Relaxed structures: LaPt

One point defect at a time was put into LaPt: La vacancy; Pt vacancy; La-on-Pt antisite. The perfect cell has 24 atoms. Its lattice was held, and the atoms relaxed.

A neutral La vacancy in LaPt (Cmcm), 24-atom cell, relaxed in r2SCAN (VASP):
{"group": "Imm2", "cell": {"a": 9.065, "b": 11.974, "c": 11.18}, "sites": [["La", "2b", 0, 0.5, 0.5088], ["La", "4c", 0.2338, 0, 0.7545], ["La", "4d", 0, 0.1702, 0.5144], ["La", "4d", 0, 0.3386, 0.0102], ["La", "8e", 0.2395, 0.163, 0.2325], ["Pt", "2a", 0, 0, 0.3107], ["Pt", "2b", 0, 0.5, 0.777], ["Pt", "4c", 0.2473, 0.5, 0.9708], ["Pt", "4d", 0, 0.1813, 0.7842], ["Pt", "4d", 0, 0.3373, 0.278], ["Pt", "8e", 0.2441, 0.3256, 0.4597]]}

A neutral La vacancy in LaPt (Cmcm), 24-atom cell, relaxed in PBEsol (VASP):
{"group": "Imm2", "cell": {"a": 8.985, "b": 11.827, "c": 10.987}, "sites": [["La", "2a", 0, 0, 0.2413], ["La", "4c", 0.233, 0.5, 0.9963], ["La", "4d", 0, 0.1614, 0.7392], ["La", "4d", 0, 0.33, 0.2351], ["La", "8e", 0.2391, 0.3371, 0.5177], ["Pt", "2a", 0, 0, 0.9706], ["Pt", "2b", 0, 0.5, 0.44], ["Pt", "4c", 0.2474, 0, 0.7806], ["Pt", "4d", 0, 0.1614, 0.4701], ["Pt", "4d", 0, 0.3175, 0.964], ["Pt", "8e", 0.2449, 0.1747, 0.2918]]}

A neutral Pt vacancy in LaPt (Cmcm), 24-atom cell, relaxed in r2SCAN (VASP):
{"group": "Imm2", "cell": {"a": 9.065, "b": 11.974, "c": 11.18}, "sites": [["La", "2a", 0, 0, 0.9993], ["La", "2b", 0, 0.5, 0.5136], ["La", "4c", 0.2445, 0.5, 0.2386], ["La", "4d", 0, 0.1649, 0.5105], ["La", "4d", 0, 0.3288, 0.01], ["La", "8e", 0.243, 0.3295, 0.7419], ["Pt", "2b", 0, 0.5, 0.7844], ["Pt", "4c", 0.2495, 0.5, 0.9638], ["Pt", "4d", 0, 0.163, 0.7805], ["Pt", "4d", 0, 0.3271, 0.2821], ["Pt", "8e", 0.2499, 0.1653, 0.9698]]}

A neutral Pt vacancy in LaPt (Cmcm), 24-atom cell, relaxed in PBEsol (VASP):
{"group": "Imm2", "cell": {"a": 8.985, "b": 11.827, "c": 10.987}, "sites": [["La", "2a", 0, 0, 0.2366], ["La", "2b", 0, 0.5, 0.7481], ["La", "4c", 0.2451, 0, 0.5112], ["La", "4d", 0, 0.1702, 0.7398], ["La", "4d", 0, 0.3352, 0.2393], ["La", "8e", 0.2437, 0.1698, 0.0085], ["Pt", "2a", 0, 0, 0.965], ["Pt", "4c", 0.2499, 0.5, 0.2867], ["Pt", "4d", 0, 0.1726, 0.4663], ["Pt", "4d", 0, 0.3365, 0.968], ["Pt", "8e", 0.2497, 0.3344, 0.7821]]}

A neutral La-on-Pt antisite in LaPt (Cmcm), 24-atom cell, relaxed in r2SCAN (VASP):
{"group": "Imm2", "cell": {"a": 9.065, "b": 11.974, "c": 11.18}, "sites": [["La", "2a", 0, 0, 0.2597], ["La", "2a", 0, 0, 0.9865], ["La", "2b", 0, 0.5, 0.5155], ["La", "4c", 0.2315, 0.5, 0.2365], ["La", "4d", 0, 0.1661, 0.5147], ["La", "4d", 0, 0.3195, 0.0199], ["La", "8e", 0.227, 0.3222, 0.7456], ["Pt", "2b", 0, 0.5, 0.7947], ["Pt", "4c", 0.2462, 0, 0.4565], ["Pt", "4d", 0, 0.1514, 0.7773], ["Pt", "4d", 0, 0.3171, 0.2849], ["Pt", "8e", 0.2455, 0.3352, 0.4704]]}

A neutral La-on-Pt antisite in LaPt (Cmcm), 24-atom cell, relaxed in PBEsol (VASP):
{"group": "Imm2", "cell": {"a": 8.985, "b": 11.827, "c": 10.987}, "sites": [["La", "2a", 0, 0, 0.2356], ["La", "2b", 0, 0.5, 0.484], ["La", "2b", 0, 0.5, 0.7584], ["La", "4c", 0.2323, 0, 0.5132], ["La", "4d", 0, 0.179, 0.7314], ["La", "4d", 0, 0.3332, 0.2341], ["La", "8e", 0.228, 0.1763, 0.0065], ["Pt", "2a", 0, 0, 0.9547], ["Pt", "4c", 0.2474, 0.5, 0.2914], ["Pt", "4d", 0, 0.1834, 0.4644], ["Pt", "4d", 0, 0.3484, 0.9701], ["Pt", "8e", 0.2458, 0.1651, 0.283]]}
